Relaxed structures: Hf2GaC

The crystal structure of Hf2GaC was changed from P63/mmc to R-3m or R3m. The composition was held, and the atoms and the lattice relaxed within each structure's symmetry.

Hf2GaC (P63/mmc), relaxed in LDA (Quantum ESPRESSO):
{"group": "P6_3/mmc", "cell": {"a": 3.231, "c": 13.753}, "sites": [["C", "2a", 0, 0, 0], ["Ga", "2c", "1/3", "2/3", 0.25], ["Hf", "4f", "1/3", "2/3", 0.5896]]}

Hf2GaC (P63/mmc), relaxed in mBEEF (VASP):
{"group": "P6_3/mmc", "cell": {"a": 3.24, "c": 13.924}, "sites": [["C", "2a", 0, 0, 0], ["Ga", "2c", "1/3", "2/3", 0.25], ["Hf", "4f", "1/3", "2/3", 0.5885]]}

Hf2GaC (P63/mmc), relaxed in r2SCAN+SOC (our DFT code):
{"group": "P6_3/mmc", "cell": {"a": 3.276, "c": 13.915}, "sites": [["C", "2a", 0, 0, 0], ["Ga", "2c", "1/3", "2/3", 0.25], ["Hf", "4f", "1/3", "2/3", 0.5895]]}

Hf2GaC (R-3m), relaxed in mBEEF (VASP):
{"group": "R-3m", "cell": {"a": 3.243, "c": 20.769}, "sites": [["C", "3b", 0, 0, 0.5], ["Ga", "3a", 0, 0, 0], ["Hf", "6c", 0, 0, 0.2262]]}

Hf2GaC (R-3m), relaxed in r2SCAN+SOC (our DFT code):
{"group": "R-3m", "cell": {"a": 3.275, "c": 20.784}, "sites": [["C", "3b", 0, 0, 0.5], ["Ga", "3a", 0, 0, 0], ["Hf", "6c", 0, 0, 0.2268]]}

Hf2GaC (R3m), relaxed in LDA (Quantum ESPRESSO):
{"group": "R3m", "cell": {"a": 3.217, "c": 20.831}, "sites": [["C", "3a", 0, 0, 0.3905], ["Ga", "3a", 0, 0, 0.5584], ["Hf", "3a", 0, 0, 0.7844], ["Hf", "3a", 0, 0, 0.9991]]}

Hf2GaC (R3m), relaxed in mBEEF (VASP):
{"group": "R3m", "cell": {"a": 3.231, "c": 21.082}, "sites": [["C", "3a", 0, 0, 0.3903], ["Ga", "3a", 0, 0, 0.5586], ["Hf", "3a", 0, 0, 0.7837], ["Hf", "3a", 0, 0, 0.9998]]}
